Relaxed structures: LiGaS2

One point defect at a time was put into LiGaS2: S vacancy (next to 1 Ga and 3 Li); Ga vacancy; Li-on-Ga antisite. The perfect cell has 36 atoms. Its lattice was held, and the atoms relaxed.

LiGaS2 (P3m1), relaxed in PBEsol (GPAW):
{"group": "P3m1", "cell": {"a": 3.791, "c": 6.428}, "sites": [["Ga", "1a", 0, 0, 0.5317], ["Li", "1b", "1/3", "2/3", 0.9766], ["S", "1a", 0, 0, 0.8694], ["S", "1b", "1/3", "2/3", 0.374]]}

A neutral S vacancy (next to 1 Ga and 3 Li) in LiGaS2 (P3m1), 36-atom cell, relaxed in PBEsol (GPAW):
{"group": "R3m", "cell": {"a": 11.373, "c": 19.283}, "sites": [["Ga", "3a", 0, 0, 0.2053], ["Ga", "3a", 0, 0, 0.5129], ["Ga", "3a", 0, 0, 0.8407], ["Ga", "18c", 0.0022, 0.3301, 0.1745], ["Li", "9b", 0.1059, 0.5529, 0.3236], ["Li", "9b", 0.1097, 0.2194, 0.9933], ["Li", "9b", 0.1107, 0.2213, 0.328], ["S", "3a", 0, 0, 0.6255], ["S", "3a", 0, 0, 0.9533], ["S", "9b", 0.1097, 0.5548, 0.4562], ["S", "9b", 0.1102, 0.2204, 0.4588], ["S", "9b", 0.1103, 0.2206, 0.1246], ["S", "18c", 0.0068, 0.3383, 0.9546]]}

A neutral Ga vacancy in LiGaS2 (P3m1), 36-atom cell, spin-polarized, relaxed in PBEsol (GPAW):
{"group": "R3m", "cell": {"a": 11.373, "c": 19.283}, "sites": [["Ga", "3a", 0, 0, 0.5099], ["Ga", "3a", 0, 0, 0.8437], ["Ga", "18c", 0.0013, 0.3403, 0.8425], ["Li", "9b", 0.1045, 0.2091, 0.3229], ["Li", "9b", 0.1108, 0.5554, 0.3303], ["Li", "9b", 0.1108, 0.5554, 0.6657], ["S", "3a", 0, 0, 0.2511], ["S", "3a", 0, 0, 0.6235], ["S", "3a", 0, 0, 0.9573], ["S", "9b", 0.1085, 0.5542, 0.7941], ["S", "9b", 0.1101, 0.5551, 0.4606], ["S", "9b", 0.1106, 0.2212, 0.4585], ["S", "18c", 0.0013, 0.3344, 0.9568]]}

A neutral Li-on-Ga antisite in LiGaS2 (P3m1), 36-atom cell, spin-polarized, relaxed in PBEsol (GPAW):
{"group": "R3m", "cell": {"a": 11.373, "c": 19.283}, "sites": [["Ga", "3a", 0, 0, 0.512], ["Ga", "3a", 0, 0, 0.8437], ["Ga", "18c", 0.0022, 0.3413, 0.8419], ["Li", "3a", 0, 0, 0.1593], ["Li", "9b", 0.1056, 0.2112, 0.3333], ["Li", "9b", 0.1073, 0.5537, 0.6598], ["Li", "9b", 0.1092, 0.5546, 0.3294], ["S", "3a", 0, 0, 0.2785], ["S", "3a", 0, 0, 0.6256], ["S", "3a", 0, 0, 0.9572], ["S", "9b", 0.0966, 0.5483, 0.7863], ["S", "9b", 0.1097, 0.5549, 0.4602], ["S", "9b", 0.111, 0.2219, 0.4616], ["S", "18c", 0.0025, 0.3298, 0.2892]]}
